Crystal record: Ti2BP (P63/mmc)

Ti2BP was modelled from Ta2BP (P63/mmc) by replacing Ta by Ti.

How was it computed?
The geometry is from r2SCAN (our DFT code, 500 eV cutoff) under symmetry constraints. Values from the hybrid HSE06 (our DFT code) and PBEsol (our DFT code) follow a separate relaxation.

Computing times, on virtual CPUs of a shared AMD EPYC server
Method | k-points | One run
r2SCAN (our DFT code) | 13×13×3 | 28 s on 1 CPU
PBEsol (our DFT code) | 13×13×3 | 17 s on 1 CPU
OFR2 (VASP) | 13×13×3 | not given
revTPSS (VASP) | 13×13×3 | not given
HSE06 (our DFT code) | 11×11×3 | 39 s on 4 CPUs
PBEsol+DMFT (w2dynamics) | 18×18×4 | not given
One run is the wall time to compute the 8-atom cell from scratch, at fixed geometry with those k-points, plus any analysis of its bands, orbitals and charges, which differs between methods. DMFT's k-points and times are for primitive cells, which can have fewer atoms, and one run covers its bands and all the iterations of its loop.

The formation energy's elemental references include orthorhombic P. The resistivity is only the part that phonons cause in a perfect, ordered crystal, by the Boltzmann equation with harmonic phonons and no thermal expansion. In tests, half of 74 compounds measured 1.1 to 2 times r2SCAN's value, or 1.2 to 2.1 times PBEsol's, in part from their defects. A quarter measured more, carbides often several times as much, and a few about a third less than was computed. The mean over directions is the inverse of the mean conductivity, and is near a polycrystal's value. HSE06 tends to make a metal's bands too wide and its moments too large, so a GGA is often nearer to measurement.

What does the calculation predict?
Property | Method and value
Formation energy (eV/atom) | r2SCAN gives −0.935, HSE06 gives −0.962, PBEsol gives −0.895
Volume per atom (Å³) | r2SCAN gives 13.47, HSE06 gives 13.25, PBEsol gives 13.06
Resistivity from phonons at 300 K (mean over directions), in μΩ cm | r2SCAN gives 17.4, PBEsol gives 16.1
Bulk modulus (GPa) | HSE06 gives 171, PBEsol gives 169

It has no band gap in r2SCAN, and the states at the Fermi level are mainly Ti d. It has none in HSE06 either. Dynamical mean-field theory (PBEsol+DMFT in w2dynamics; U = 3.7 eV and J = 0.57 eV on Ti d; a static U of 2 eV on P p) describes the paramagnet at 600 K. Such results depend on U and J, and some true Mott insulators stay metals. The paramagnet is a Fermi liquid. It has a mass enhancement of 1.1 and no large unscreened d moment.

What is known of its stability?
At 0 K, r2SCAN finds no imaginary vibration in a supercell of 400 atoms.

Where are the atoms?
Hexagonal, P63/mmc (No. 194), with a = 3.282 Å, c = 11.551 Å
B 2a (0, 0, 0)
P 2c (1/3, 2/3, 1/4)
Ti 4f (2/3, 1/3, 0.1087)